Cr4TlGa (P4/nmm)

This crystal was built from Cr2Al (I4/mmm) by making a 2 + 2 superlattice of Al and Ga (001) planes, then replacing Al by Tl.

We optimised the atoms and lattice with plane-wave r2SCAN in our DFT code, keeping the symmetry. We then ran mBEEF (VASP) and LDA (VASP) on the result. For comparison we relaxed it with the machine-learned potential PET-OMat-S.

Computing times, on virtual CPUs of a shared AMD EPYC server
Method | k-points | One run
r2SCAN (our DFT code) | 11×11×2 | 5 min on 2 CPUs
LDA (VASP) | 11×11×2 | not given
r2SCAN+rVV10 (our DFT code) | 11×11×2 | 2.4 min on 2 CPUs
mBEEF (VASP) | 11×11×2 | not given
PET-OMat-S | n/a | under 1 s on 1 CPU
PBEsol+DMFT (w2dynamics) | 12×12×2 | not given
One run is the wall time to compute the 12-atom cell from scratch, at fixed geometry with those k-points, plus any analysis of its bands, orbitals and charges, which differs between methods. DMFT's k-points and times are for primitive cells, which can have fewer atoms, and one run covers its bands and all the iterations of its loop.

r2SCAN tends to overstate a metal's moments. mBEEF is a meta-GGA that was fitted to molecules, solids and adsorption together. The density of states is a broadened average over interpolated bands, and can be 20% or more from the value at the Fermi level itself. Bulk Cr4TlGa was computed with parallel spins. At its relaxed geometry under PBEsol, the lower of two antiparallel starts ends within 15 meV per magnetic atom, so the true order is left open. That test may not hold for r2SCAN, which finds much larger moments.

Formation energy (eV/atom): PET-OMat-S gives 0.277
Spin moment per atom (μB): mBEEF gives 0.76, LDA gives 0.00
Volume per atom (Å³): PET-OMat-S gives 14.70
Bulk modulus (GPa): PET-OMat-S gives 49
Density of states within 0.4 eV of E_F (states/eV per atom): mBEEF gives 0.85, LDA gives 1.06

The hybrid HSE12s in our DFT code has no result, as its electronic state failed the program's own checks. The hybrid HSE06 in our DFT code has no result, as its electronic state failed the program's own checks. Dynamical mean-field theory (PBEsol+DMFT in w2dynamics; U = 4.5 eV and J = 0.7 eV on Cr d) describes the paramagnet at 600 K. Such results depend on U and J. The paramagnet is a metal whose quasiparticles are damped, so its mass enhancement is rough. It has a mass enhancement of 2.1 and unscreened d moments of up to 1.4 μB.

At 0 K, r2SCAN finds a vibration that is very soft or unstable. In r2SCAN it is unstable against its elements.

The crystal is tetragonal (P4/nmm). Its primitive cell in extended XYZ format, in Å:
12
Lattice="3.0991 0 0 0 3.0991 0 0 0 18.1264" pbc="T T T"
Ga 0 0 0.277
Ga 1.55 1.55 4.254
Tl 0 0 8.983
Tl 1.55 1.55 13.675
Cr 0 0 2.868
Cr 0 0 11.868
Cr 1.55 1.55 7.075
Cr 1.55 1.55 16.883
Cr 1.55 1.55 1.664
Cr 1.55 1.55 10.79
Cr 0 0 5.775
Cr 0 0 15.583